Relaxed structures: GaP

Films of GaP with (110) faces were cut to different thicknesses. Each has the bulk's composition, and bare surfaces. The in-plane lattice was held at the bulk's, and all atoms relaxed.

The (110) surface of GaP (F-43m), 3.9 Å film, relaxed in PBE (GPAW):
4
Lattice="5.5443 0 0 0 3.9204 0 0 0 14.9264" pbc="T T F"
P 3.949 0 6.274
Ga 2.981 1.96 7.183
Ga 0.209 0 7.743
P 1.177 1.96 8.652

The (110) surface of GaP (F-43m), 7.7 Å film, relaxed in PBE (GPAW):
8
Lattice="5.5443 0 0 0 3.9204 0 0 0 18.7791" pbc="T T F"
P 4.173 0 6.227
Ga 3.029 1.96 6.896
Ga 5.405 0 8.293
P 1.254 1.96 8.458
P 4.026 0 10.321
Ga 2.633 1.96 10.486
Ga 0.257 0 11.883
P 1.4 1.96 12.553

The (110) surface of GaP (F-43m), 11.6 Å film, relaxed in PBE (GPAW):
12
Lattice="5.5443 0 0 0 3.9204 0 0 0 22.6318" pbc="T T F"
P 4.223 0 6.202
Ga 3.074 1.96 6.849
Ga 5.441 0 8.283
P 1.285 1.96 8.399
P 4.083 0 10.298
Ga 2.687 1.96 10.375
Ga 5.459 0 12.257
P 1.31 1.96 12.334
P 4.057 0 14.233
Ga 2.669 1.96 14.349
Ga 0.301 0 15.783
P 1.45 1.96 16.43

The (110) surface of GaP (F-43m), 15.4 Å film, relaxed in PBE (GPAW):
16
Lattice="5.5443 0 0 0 3.9204 0 0 0 26.4845" pbc="T T F"
P 4.246 0 6.171
Ga 3.095 1.96 6.813
Ga 5.46 0 8.255
P 1.305 1.96 8.361
P 4.107 0 10.274
Ga 2.712 1.96 10.33
Ga 5.478 0 12.242
P 1.32 1.96 12.278
P 4.093 0 14.206
Ga 2.706 1.96 14.242
Ga 5.484 0 16.155
P 1.335 1.96 16.211
P 4.077 0 18.123
Ga 2.687 1.96 18.229
Ga 0.322 0 19.672
P 1.473 1.96 20.314
